Monoclinic W3Si2Ge4 from first principles

W3Si2Ge4 was built from WSi2 (P6222) by replacing 66.7% of the Si by Ge in an ordered pattern.

Method
Our DFT code relaxed the cell in r2SCAN, with our DFT code's soft PAW datasets, plane waves to 500 eV, Gaussian smearing of 0.1 eV. A copy was also relaxed with PBEsol (our DFT code), the machine-learned potential SevenNet-0 and the hybrid HSE06 (our DFT code).

Computing times, on virtual CPUs of a shared AMD EPYC server
Method | k-points | One run
r2SCAN (our DFT code) | 8×8×5 | 3 min on 1 CPU
r2SCAN (VASP) | 8×8×5 | not given
PBEsol (our DFT code) | 8×8×5 | 77 s on 1 CPU
r2SCAN+rVV10 (our DFT code) | 8×8×5 | 72 s on 1 CPU
HSE06 (our DFT code) | 8×8×5 | 95 s on 6 CPUs
HISS (our DFT code) | 8×8×5 | 1.9 min on 6 CPUs
SevenNet-0 | n/a | under 1 s on 1 CPU
One run is the wall time to compute the 9-atom cell from scratch, at fixed geometry with those k-points, plus any analysis of its bands, orbitals and charges, which differs between methods.

Properties
Property | Method and value
Formation energy (eV/atom) | r2SCAN gives 0.096, PBEsol gives −0.066, SevenNet-0 gives −0.120, HSE06 gives 0.027
Volume per atom (Å³) | r2SCAN gives 14.48, PBEsol gives 14.38, SevenNet-0 gives 14.85, HSE06 gives 14.37
Bulk modulus (GPa) | PBEsol gives 203
Shear modulus (GPa) | PBEsol gives 121
Debye temperature from elasticity (K) | PBEsol gives 441

It has no band gap in r2SCAN.

Stability
At 0 K, r2SCAN finds no imaginary vibration at the zone centre, though SevenNet-0 finds a vibration that is very soft or unstable. In r2SCAN it is unstable against its elements.

Structure
The crystal is monoclinic (C2). Its primitive cell in fractional coordinates:
a, b, c = 4.732, 4.728, 6.726 Å; α, β, γ = 89.86°, 90.27°, 120.03°
Ge 0.1648 0.3296 0
Ge 0.6717 0.8388 0.6623
Ge 0.8343 0.6686 0
Ge 0.1671 0.8388 0.3377
Si 0.8332 0.1671 0.3322
Si 0.3339 0.1671 0.6678
W 0.501 0.002 0
W 0.4965 0.494 0.3361
W 0.9976 0.494 0.6639